Trigonal In4Al3Bi7 from first principles

In4Al3Bi7 was modelled from In4Al3Sb7 (R3m; itself made from InSb by substitution) by replacing Sb by Bi.

Structure relaxed by r2SCAN in our DFT code. Relaxed separately: PBEsol (our DFT code), the machine-learned potential MACE-MPA-0 and the hybrid HSEsol (our DFT code).

Computing times, on virtual CPUs of a shared Intel Xeon server
Method | k-points | One run
r2SCAN (our DFT code) | 7×7×7 | 2.7 min on 4 CPUs
PBEsol (our DFT code) | 7×7×7 | 3.6 min on 2 CPUs
r2SCAN+D3(BJ) (our DFT code) | 7×7×7 | 2.9 min on 2 CPUs
HSEsol (our DFT code) | 4×4×4 | 2.8 min on 6 CPUs
HSE06 (VASP) | 4×4×4 | not given
MACE-MPA-0 | n/a | under 1 s on 1 CPU
One run is the wall time to compute the 14-atom cell from scratch, at fixed geometry with those k-points, plus any analysis of its bands, orbitals and charges, which differs between methods. Semilocal runs correct the energies, forces and stresses of HSEsol (our DFT code) for a coarse k-mesh, and a single run's time leaves them out.

HSEsol is HSE06's screened hybrid on PBEsol in place of PBE.

Property | r2SCAN | PBEsol | MACE-MPA-0 | HSEsol
Formation energy (eV/atom) | −0.032 | 0.092 | 0.054 | n/a
Volume per atom (Å³) | 35.81 | 35.34 | 36.57 | 34.50
Bulk modulus (GPa) | n/a | 38 | 33 | n/a
Shear modulus (GPa) | n/a | 16 | 11 | n/a
Debye temperature from elasticity (K) | n/a | 157 | 129 | n/a
Highest TO phonon at Γ (cm⁻¹) | 283 | 272 | 234 | n/a

It has no band gap in r2SCAN. It has none in HSEsol either.

At 0 K, r2SCAN finds no imaginary vibration at the zone centre.

data_In4Al3Bi7
_symmetry_space_group_name_H-M 'R3m'
_symmetry_Int_Tables_number 160
_cell_length_a 4.661
_cell_length_b 4.661
_cell_length_c 79.951
_cell_angle_alpha 90
_cell_angle_beta 90
_cell_angle_gamma 120
loop_
_atom_site_label
_atom_site_fract_x
_atom_site_fract_y
_atom_site_fract_z
Al1 0 0 0.856
Al2 0 0 0.4281
Al3 0 0 0.7162
In1 0 0 0.0021
In2 0 0 0.2859
In3 0 0 0.5697
In4 0 0 0.1418
Bi1 0 0 0.9656
Bi2 0 0 0.2495
Bi3 0 0 0.5331
Bi4 0 0 0.8215
Bi5 0 0 0.1053
Bi6 0 0 0.3935
Bi7 0 0 0.6818